Relaxed structures: MoSTe

In MoSTe, every Mo atom was replaced by Hf, W or Re. Each began in the structure of MoSTe, and the atoms and the lattice relaxed within its symmetry.

MoSTe (P-3m1), relaxed in PBE+D3(BJ) (GPAW):
{"group": "P-3m1", "cell": {"a": 3.315, "c": 12.899}, "sites": [["Mo", "2d", "1/3", "2/3", 0.7259], ["S", "2d", "1/3", "2/3", 0.3887], ["Te", "2d", "1/3", "2/3", 0.1262]]}

MoSTe (P-3m1), relaxed in rev-vdW-DF2 (VASP):
{"group": "P-3m1", "cell": {"a": 3.346, "c": 13.249}, "sites": [["Mo", "2d", "1/3", "2/3", 0.7249], ["S", "2d", "1/3", "2/3", 0.3867], ["Te", "2d", "1/3", "2/3", 0.131]]}

MoSTe (P-3m1), relaxed in vdW-DF (SIESTA):
{"group": "P-3m1", "cell": {"a": 3.46, "c": 14.114}, "sites": [["Mo", "2d", "1/3", "2/3", 0.7216], ["S", "2d", "1/3", "2/3", 0.3835], ["Te", "2d", "1/3", "2/3", 0.1413]]}

HfSTe (P-3m1), relaxed in PBE+D3(BJ) (GPAW) (doubtful):
{"group": "P-3m1", "cell": {"a": 3.657, "c": 13.01}, "sites": [["Hf", "2d", "1/3", "2/3", 0.7182], ["S", "2d", "1/3", "2/3", 0.3896], ["Te", "2d", "1/3", "2/3", 0.1274]]}

HfSTe (P-3m1), relaxed in rev-vdW-DF2 (VASP):
{"group": "P-3m1", "cell": {"a": 3.68, "c": 13.253}, "sites": [["Hf", "2d", "1/3", "2/3", 0.7174], ["S", "2d", "1/3", "2/3", 0.3878], ["Te", "2d", "1/3", "2/3", 0.1311]]}

HfSTe (P-3m1), relaxed in vdW-DF (SIESTA):
{"group": "P-3m1", "cell": {"a": 3.788, "c": 14.007}, "sites": [["Hf", "2d", "1/3", "2/3", 0.7173], ["S", "2d", "1/3", "2/3", 0.3825], ["Te", "2d", "1/3", "2/3", 0.1389]]}

WSTe (P-3m1), relaxed in PBE+D3(BJ) (GPAW):
{"group": "P-3m1", "cell": {"a": 3.316, "c": 12.954}, "sites": [["S", "2d", "1/3", "2/3", 0.3883], ["Te", "2d", "1/3", "2/3", 0.1253], ["W", "2d", "1/3", "2/3", 0.7267]]}

WSTe (P-3m1), relaxed in rev-vdW-DF2 (VASP):
{"group": "P-3m1", "cell": {"a": 3.344, "c": 13.292}, "sites": [["S", "2d", "1/3", "2/3", 0.3867], ["Te", "2d", "1/3", "2/3", 0.1306], ["W", "2d", "1/3", "2/3", 0.7253]]}

WSTe (P-3m1), relaxed in vdW-DF (SIESTA):
{"group": "P-3m1", "cell": {"a": 3.453, "c": 14.049}, "sites": [["S", "2d", "1/3", "2/3", 0.3828], ["Te", "2d", "1/3", "2/3", 0.1385], ["W", "2d", "1/3", "2/3", 0.7233]]}

ReSTe (P-3m1), relaxed in PBE+D3(BJ) (GPAW):
{"group": "P-3m1", "cell": {"a": 3.212, "c": 13.298}, "sites": [["Re", "2d", "1/3", "2/3", 0.7186], ["S", "2d", "1/3", "2/3", 0.3903], ["Te", "2d", "1/3", "2/3", 0.1244]]}

ReSTe (P-3m1), relaxed in rev-vdW-DF2 (VASP):
{"group": "P-3m1", "cell": {"a": 3.257, "c": 13.56}, "sites": [["Re", "2d", "1/3", "2/3", 0.7184], ["S", "2d", "1/3", "2/3", 0.3879], ["Te", "2d", "1/3", "2/3", 0.1283]]}

ReSTe (P-3m1), relaxed in vdW-DF (SIESTA):
{"group": "P-3m1", "cell": {"a": 3.413, "c": 13.956}, "sites": [["Re", "2d", "1/3", "2/3", 0.7186], ["S", "2d", "1/3", "2/3", 0.382], ["Te", "2d", "1/3", "2/3", 0.1345]]}

HfSTe (P-3m1), held on the lattice of MoSTe, relaxed in PBE+D3(BJ) (GPAW):
{"group": "P-3m1", "cell": {"a": 3.315, "c": 12.893}, "sites": [["Hf", "2d", "1/3", "2/3", 0.7146], ["S", "2d", "1/3", "2/3", 0.4039], ["Te", "2d", "1/3", "2/3", 0.1138]]}

HfSTe (P-3m1), held on the lattice of MoSTe, relaxed in rev-vdW-DF2 (VASP):
{"group": "P-3m1", "cell": {"a": 3.346, "c": 13.25}, "sites": [["Hf", "2d", "1/3", "2/3", 0.714], ["S", "2d", "1/3", "2/3", 0.4008], ["Te", "2d", "1/3", "2/3", 0.1191]]}

HfSTe (P-3m1), held on the lattice of MoSTe, relaxed in vdW-DF (SIESTA):
{"group": "P-3m1", "cell": {"a": 3.46, "c": 14.106}, "sites": [["Hf", "2d", "1/3", "2/3", 0.7157], ["S", "2d", "1/3", "2/3", 0.3915], ["Te", "2d", "1/3", "2/3", 0.1295]]}
